Computed properties of Mo2HfTaC2N2 (C2/m)

This crystal was built from TiHfCN (C2/m; itself made from TiN by substitution) by making a 2 + 2 superlattice of Hf and Ta (001) planes (on the ordered crystal's own axes), then replacing Ti by Zr, then replacing Zr by Mo.

r2SCAN: meta-GGA DFT (our DFT code), gave the structure
HSE06: hybrid DFT (our DFT code), at the r2SCAN geometry
PET-MAD-S 1.6: machine-learned potential, relaxed for itself

Computing times, on virtual CPUs of a shared AMD EPYC server
Method | k-points | One run
r2SCAN (our DFT code) | 10×10×3 | 3.2 min on 1 CPU
r2SCAN (VASP) | 10×10×3 | not given
r2SCAN+rVV10 (our DFT code) | 10×10×3 | 97 s on 1 CPU
HSE06 (our DFT code) | 10×10×3 | 3.1 min on 12 CPUs
PET-MAD-S 1.6 | n/a | under 1 s on 1 CPU
One run is the wall time to compute the 16-atom cell from scratch, at fixed geometry with those k-points, plus any analysis of its bands, orbitals and charges, which differs between methods.

A machine-learned potential finds that this structure, once disturbed, distorts and gains at least 23 meV per atom. The formation energy's elemental references include diamond-cubic C. HSE06 tends to make a metal's bands too wide and its moments too large, so a GGA is often nearer to measurement. The density of states is a broadened average over interpolated bands, and can be 20% or more from the value at the Fermi level itself.

{"space_group": "C2/m (No. 12)", "abc_angstrom": [10.341, 3.129, 10.931], "angles": [90, 100.91, 90], "sites": [["C", "4i", 0.3791, 0, 0.0659], ["C", "4i", 0.3766, 0, 0.5579], ["N", "4i", 0.1327, 0, 0.6832], ["N", "4i", 0.127, 0, 0.1901], ["Mo", "2a", 0, 0, 0], ["Mo", "2c", 0, 0, 0.5], ["Mo", "4i", 0.508, 0, 0.2526], ["Ta", "4i", 0.2403, 0, 0.3815], ["Hf", "4i", 0.7519, 0, 0.1253]]}

Method | Formation energy (eV/atom) | Volume per atom (Å³) | Bulk modulus (GPa) | Density of states within 0.4 eV of E_F (states/eV per atom)
r2SCAN | −0.655 | 10.85 | n/a | 0.43
HSE06 | n/a | n/a | n/a | 0.34
PET-MAD-S 1.6 | −0.695 | 10.82 | 274 | n/a

It has no band gap in r2SCAN. It has none in HSE06 either.

At 0 K, PBEsol in our DFT code finds it unstable, with imaginary vibration at the zone centre (down to 160i cm⁻¹).